Relaxed structures: In3GaTe4

In In3GaTe4, every Te atom was replaced by P, S or Se. Each began in the structure of In3GaTe4, and the atoms and the lattice relaxed within its symmetry.

In3GaTe4 (I-42m), relaxed in PBE (GPAW):
{"group": "I-42m", "cell": {"a": 8.579, "c": 7.023}, "sites": [["Ga", "2a", 0, 0, 0], ["In", "2b", 0, 0, 0.5], ["In", "4c", 0, 0.5, 0], ["Te", "8i", 0.1761, 0.1761, 0.2333]]}

In3GaTe4 (I-42m), relaxed in LDA (CP2K):
{"group": "I-42m", "cell": {"a": 8.227, "c": 6.872}, "sites": [["Ga", "2a", 0, 0, 0], ["In", "2b", 0, 0, 0.5], ["In", "4c", 0, 0.5, 0], ["Te", "8i", 0.1823, 0.1823, 0.233]]}

In3GaSe4 (I-42m), unstable to distortion according to a learned potential, relaxed in PBE (GPAW):
{"group": "I-42m", "cell": {"a": 8.187, "c": 6.652}, "sites": [["Ga", "2a", 0, 0, 0], ["In", "2b", 0, 0, 0.5], ["In", "4c", 0, 0.5, 0], ["Se", "8i", 0.1674, 0.1674, 0.2314]]}

In3GaSe4 (I-42m), held on the lattice of In3GaTe4, relaxed in LDA (CP2K):
{"group": "I-42m", "cell": {"a": 8.262, "c": 6.852}, "sites": [["Ga", "2a", 0, 0, 0], ["In", "2b", 0, 0, 0.5], ["In", "4c", 0, 0.5, 0], ["Se", "8i", 0.1614, 0.1614, 0.2301]]}
